Relaxed structures: CaZrN2

In CaZrN2, a fraction x of the Ca atoms was replaced by Sr. Every composition used one cell of 16 atoms with 4 of these sites, and the atoms and the lattice relaxed.

CaZrN2 (Imma), unstable to distortion according to a learned potential, relaxed in HSE06:
{"group": "Imma", "cell": {"a": 6.594, "b": 9.451, "c": 6.678}, "sites": [["Ca", "4a", 0, 0, 0], ["Ca", "4d", 0.25, 0.25, 0.75], ["N", "4e", 0, 0.25, 0.0342], ["N", "4e", 0, 0.25, 0.4851], ["N", "8g", 0.25, 0.0109, 0.25], ["Zr", "4b", 0, 0, 0.5], ["Zr", "4c", 0.25, 0.25, 0.25]]}

CaZrN2 (Imma), unstable to distortion according to a learned potential, relaxed in HSE03+SOC:
{"group": "Imma", "cell": {"a": 6.596, "b": 9.453, "c": 6.68}, "sites": [["Ca", "4a", 0, 0, 0], ["Ca", "4c", 0.25, 0.25, 0.25], ["N", "4e", 0, 0.25, 0.5149], ["N", "4e", 0, 0.25, 0.9658], ["N", "8g", 0.25, 0.0109, 0.75], ["Zr", "4b", 0, 0, 0.5], ["Zr", "4d", 0.25, 0.25, 0.75]]}

SrCa3Zr4N8 (C2/m), unstable to distortion according to a learned potential, relaxed in PBEsol:
{"group": "C2/m", "cell": {"a": 11.55, "b": 6.637, "c": 6.727, "beta": 125.05}, "sites": [["Ca", "2d", 0, 0.5, 0.5], ["Ca", "4e", 0.25, 0.25, 0], ["N", "4i", 0.2457, 0.5, 0.7102], ["N", "4i", 0.2499, 0, 0.7358], ["N", "8j", 0.0113, 0.2544, 0.266], ["Sr", "2a", 0, 0, 0], ["Zr", "2b", 0, 0.5, 0], ["Zr", "2c", 0, 0, 0.5], ["Zr", "4f", 0.25, 0.25, 0.5]]}

SrCa3Zr4N8 (C2/m), unstable to distortion according to a learned potential, relaxed in HSE06:
{"group": "C2/m", "cell": {"a": 11.622, "b": 6.66, "c": 6.754, "beta": 124.94}, "sites": [["Ca", "2d", 0, 0.5, 0.5], ["Ca", "4e", 0.25, 0.25, 0], ["N", "4i", 0.2459, 0.5, 0.7072], ["N", "4i", 0.2498, 0, 0.7357], ["N", "8j", 0.0117, 0.2541, 0.2661], ["Sr", "2a", 0, 0, 0], ["Zr", "2b", 0, 0.5, 0], ["Zr", "2c", 0, 0, 0.5], ["Zr", "4f", 0.25, 0.25, 0.5]]}

SrCa3Zr4N8 (C2/m), unstable to distortion according to a learned potential, relaxed in HSE03+SOC:
{"group": "C2/m", "cell": {"a": 11.626, "b": 6.663, "c": 6.757, "beta": 124.96}, "sites": [["Ca", "2d", 0, 0.5, 0.5], ["Ca", "4e", 0.25, 0.25, 0], ["N", "4i", 0.2459, 0.5, 0.7073], ["N", "4i", 0.2498, 0, 0.7357], ["N", "8j", 0.0117, 0.2541, 0.2661], ["Sr", "2a", 0, 0, 0], ["Zr", "2b", 0, 0.5, 0], ["Zr", "2c", 0, 0, 0.5], ["Zr", "4f", 0.25, 0.25, 0.5]]}

SrCaZr2N4 (Imma), unstable to distortion according to a learned potential, relaxed in PBEsol:
{"group": "Imma", "cell": {"a": 6.71, "b": 9.522, "c": 6.81}, "sites": [["Ca", "4c", 0.25, 0.25, 0.25], ["N", "4e", 0, 0.25, 0.5135], ["N", "4e", 0, 0.25, 0.9601], ["N", "8g", 0.25, 0.0123, 0.75], ["Sr", "4a", 0, 0, 0], ["Zr", "4b", 0, 0, 0.5], ["Zr", "4d", 0.25, 0.25, 0.75]]}

SrCaZr2N4 (Imma), unstable to distortion according to a learned potential, relaxed in HSE06:
{"group": "Imma", "cell": {"a": 6.735, "b": 9.598, "c": 6.84}, "sites": [["Ca", "4d", 0.25, 0.25, 0.75], ["N", "4e", 0, 0.25, 0.0444], ["N", "4e", 0, 0.25, 0.487], ["N", "8g", 0.25, 0.0127, 0.25], ["Sr", "4a", 0, 0, 0], ["Zr", "4b", 0, 0, 0.5], ["Zr", "4c", 0.25, 0.25, 0.25]]}

SrCaZr2N4 (Imma), unstable to distortion according to a learned potential, relaxed in HSE03+SOC:
{"group": "Imma", "cell": {"a": 6.738, "b": 9.597, "c": 6.843}, "sites": [["Ca", "4c", 0.25, 0.25, 0.25], ["N", "4e", 0, 0.25, 0.5131], ["N", "4e", 0, 0.25, 0.956], ["N", "8g", 0.25, 0.0127, 0.75], ["Sr", "4a", 0, 0, 0], ["Zr", "4b", 0, 0, 0.5], ["Zr", "4d", 0.25, 0.25, 0.75]]}

Sr3CaZr4N8 (C2/m), unstable to distortion according to a learned potential, relaxed in PBEsol:
{"group": "C2/m", "cell": {"a": 9.614, "b": 9.596, "c": 6.742, "beta": 134.25}, "sites": [["Ca", "2c", 0, 0, 0.5], ["N", "4g", 0, 0.2663, 0], ["N", "4h", 0, 0.2616, 0.5], ["N", "4i", 0.2054, 0.5, 0.9545], ["N", "4i", 0.2322, 0.5, 0.4782], ["Sr", "2a", 0, 0, 0], ["Sr", "4e", 0.25, 0.25, 0], ["Zr", "2b", 0, 0.5, 0], ["Zr", "2d", 0, 0.5, 0.5], ["Zr", "4f", 0.25, 0.25, 0.5]]}

Sr3CaZr4N8 (C2/m), unstable to distortion according to a learned potential, relaxed in HSE06:
{"group": "C2/m", "cell": {"a": 9.647, "b": 9.67, "c": 6.765, "beta": 134.2}, "sites": [["Ca", "2c", 0, 0, 0.5], ["N", "4g", 0, 0.2664, 0], ["N", "4h", 0, 0.2616, 0.5], ["N", "4i", 0.2014, 0.5, 0.9496], ["N", "4i", 0.2329, 0.5, 0.4788], ["Sr", "2a", 0, 0, 0], ["Sr", "4e", 0.25, 0.25, 0], ["Zr", "2b", 0, 0.5, 0], ["Zr", "2d", 0, 0.5, 0.5], ["Zr", "4f", 0.25, 0.25, 0.5]]}

Sr3CaZr4N8 (C2/m), unstable to distortion according to a learned potential, relaxed in HSE03+SOC:
{"group": "C2/m", "cell": {"a": 9.652, "b": 9.669, "c": 6.769, "beta": 134.21}, "sites": [["Ca", "2d", 0, 0.5, 0.5], ["N", "4g", 0, 0.2336, 0], ["N", "4h", 0, 0.2383, 0.5], ["N", "4i", 0.2017, 0, 0.95], ["N", "4i", 0.2328, 0, 0.4787], ["Sr", "2b", 0, 0.5, 0], ["Sr", "4e", 0.25, 0.25, 0], ["Zr", "2a", 0, 0, 0], ["Zr", "2c", 0, 0, 0.5], ["Zr", "4f", 0.25, 0.25, 0.5]]}

SrZrN2 (Imma), unstable to distortion according to a learned potential, relaxed in r2SCAN:
{"group": "Imma", "cell": {"a": 6.821, "b": 9.768, "c": 7.011}, "sites": [["N", "4e", 0, 0.25, 0.0492], ["N", "4e", 0, 0.25, 0.478], ["N", "8g", 0.25, 0.0158, 0.25], ["Sr", "4a", 0, 0, 0], ["Sr", "4d", 0.25, 0.25, 0.75], ["Zr", "4b", 0, 0, 0.5], ["Zr", "4c", 0.25, 0.25, 0.25]]}

SrZrN2 (Imma), unstable to distortion according to a learned potential, relaxed in PBEsol:
{"group": "Imma", "cell": {"a": 6.768, "b": 9.671, "c": 6.955}, "sites": [["N", "4e", 0, 0.25, 0.0475], ["N", "4e", 0, 0.25, 0.4778], ["N", "8g", 0.25, 0.0158, 0.25], ["Sr", "4a", 0, 0, 0], ["Sr", "4d", 0.25, 0.25, 0.75], ["Zr", "4b", 0, 0, 0.5], ["Zr", "4c", 0.25, 0.25, 0.25]]}

SrZrN2 (Imma), unstable to distortion according to a learned potential, relaxed in HSE06:
{"group": "Imma", "cell": {"a": 6.79, "b": 9.746, "c": 6.982}, "sites": [["N", "4e", 0, 0.25, 0.5214], ["N", "4e", 0, 0.25, 0.949], ["N", "8g", 0.25, 0.0156, 0.75], ["Sr", "4a", 0, 0, 0], ["Sr", "4c", 0.25, 0.25, 0.25], ["Zr", "4b", 0, 0, 0.5], ["Zr", "4d", 0.25, 0.25, 0.75]]}

SrZrN2 (Imma), unstable to distortion according to a learned potential, relaxed in HSE03+SOC:
{"group": "Imma", "cell": {"a": 6.794, "b": 9.745, "c": 6.986}, "sites": [["N", "4e", 0, 0.25, 0.0507], ["N", "4e", 0, 0.25, 0.4784], ["N", "8g", 0.25, 0.0157, 0.25], ["Sr", "4a", 0, 0, 0], ["Sr", "4d", 0.25, 0.25, 0.75], ["Zr", "4b", 0, 0, 0.5], ["Zr", "4c", 0.25, 0.25, 0.25]]}
